Crystal record: Sr2Ni3ZnGe4 (P-4m2)

This crystal was built from Sr2Pt3ZnGe4 (P-4m2) by replacing Pt by Ni.

We optimised the atoms and lattice with plane-wave r2SCAN, keeping the symmetry. For comparison we relaxed it with the hybrid HSE06, PBEsol and the machine-learned potential SevenNet-l3i5.

Computing times, on virtual CPUs of a shared AMD EPYC server
Method | k-points | One run
r2SCAN | 8×8×3 | 90 s on 1 CPU
PBEsol | 8×8×3 | 44 s on 1 CPU
r2SCAN (second run) | 8×8×3 | 44 s on 1 CPU
HSE06 | 8×8×3 | 80 s on 6 CPUs
HSE12 | 8×8×3 | 78 s on 6 CPUs
SevenNet-l3i5 | n/a | under 1 s on 1 CPU
One run is the wall time to compute the 10-atom cell from scratch, at fixed geometry with those k-points, plus any analysis of its bands, orbitals and charges, which differs between methods.

r2SCAN: This metal's shear constants change too much with the k-mesh or smearing to give. The properties listed below are for a state with no moment on Ni. HSE06 tends to make a metal's bands too wide and its moments too large, so a GGA is often nearer to measurement. The density of states is a broadened average over interpolated bands, and can be 20% or more from the value at the Fermi level itself.

Formation energy (eV/atom): r2SCAN gives −0.464, HSE06 gives −0.442, PBEsol gives −0.496, SevenNet-l3i5 gives −0.468
Volume per atom (Å³): r2SCAN gives 17.77, HSE06 gives 17.85, PBEsol gives 17.35, SevenNet-l3i5 gives 18.17
Bulk modulus (GPa): r2SCAN gives 90, PBEsol gives 93, SevenNet-l3i5 gives 77
Density of states at E_F (states/eV per atom): r2SCAN gives 0.44, HSE06 gives 0.33, PBEsol gives 0.48
Highest phonon at Γ (cm⁻¹): PBEsol gives 241, SevenNet-l3i5 gives 217

It has no band gap in r2SCAN. It has none in HSE06 or HSE12 either.

At 0 K, PBEsol finds no imaginary vibration at the zone centre.

The crystal is tetragonal, P-4m2 (No. 115), with a = 4.226 Å, c = 9.949 Å. Its sites are Zn 1b (1/2, 1/2, 0); Ge 1c (1/2, 1/2, 1/2), 1d (0, 0, 1/2), 2g (1/2, 0, 0.136); Sr 2g (0, 1/2, 0.252); Ni 1a (0, 0, 0), 2g (1/2, 0, 0.383).